Relaxed structures: WO3

The amount of Nb in WO3 was varied, by putting it in place of one W atom in cells of 32 and 16 atoms. In each cell the atoms and the lattice relaxed.

Nb substituting for W in WO3 (Cmcm), 12.5% Nb, relaxed in PBEsol (VASP):
{"group": "Fmm2", "cell": {"a": 10.917, "b": 15.098, "c": 10.937}, "sites": [["Nb", "4a", 0, 0, 0.1012], ["O", "8c", 0, 0.1241, 0.6236], ["O", "8c", 0, 0.129, 0.1246], ["O", "8d", 0.1244, 0, 0.7402], ["O", "8d", 0.1247, 0, 0.4905], ["O", "8d", 0.1269, 0, 0.2454], ["O", "8d", 0.1285, 0, 0.9903], ["O", "16e", 0.1249, 0.2484, 0.7588], ["O", "16e", 0.1256, 0.2482, 0.5083], ["O", "16e", 0.2492, 0.1256, 0.8742], ["W", "4a", 0, 0, 0.598], ["W", "8b", 0.25, 0.25, 0.4006], ["W", "8c", 0, 0.2498, 0.6513], ["W", "8d", 0.2463, 0, 0.8514]]}

Nb substituting for W in WO3 (Cmcm), 25% Nb, relaxed in PBEsol (VASP):
{"group": "Imm2", "cell": {"a": 5.471, "b": 15.17, "c": 5.477}, "sites": [["Nb", "2a", 0, 0, 0.547], ["O", "4c", 0.2445, 0.5, 0.2718], ["O", "4c", 0.2476, 0.5, 0.7632], ["O", "4d", 0, 0.1282, 0.5009], ["O", "4d", 0, 0.3742, 0.5055], ["O", "8e", 0.249, 0.2505, 0.2328], ["W", "2b", 0, 0.5, 0.542], ["W", "4d", 0, 0.2498, 0.4485]]}
